Relaxed structures: CuGaO2

In CuGaO2, every Ga atom was replaced by Al, Sc or In. Each began in the structure of CuGaO2, and the atoms and the lattice relaxed within its symmetry.

CuGaO2 (P63/mmc), relaxed in PBE:
{"group": "P6_3/mmc", "cell": {"a": 3.017, "c": 11.54}, "sites": [["Cu", "2c", "1/3", "2/3", 0.25], ["Ga", "2a", 0, 0, 0], ["O", "4f", "1/3", "2/3", 0.0881]]}

CuScO2 (P63/mmc), relaxed in PBE:
{"group": "P6_3/mmc", "cell": {"a": 3.244, "c": 11.427}, "sites": [["Cu", "2c", "1/3", "2/3", 0.25], ["O", "4f", "1/3", "2/3", 0.0891], ["Sc", "2a", 0, 0, 0]]}

CuScO2 (P63/mmc), held on the lattice of CuGaO2, relaxed in PBE:
{"group": "P6_3/mmc", "cell": {"a": 3.017, "c": 11.54}, "sites": [["Cu", "2c", "1/3", "2/3", 0.25], ["O", "4f", "1/3", "2/3", 0.0934], ["Sc", "2a", 0, 0, 0]]}
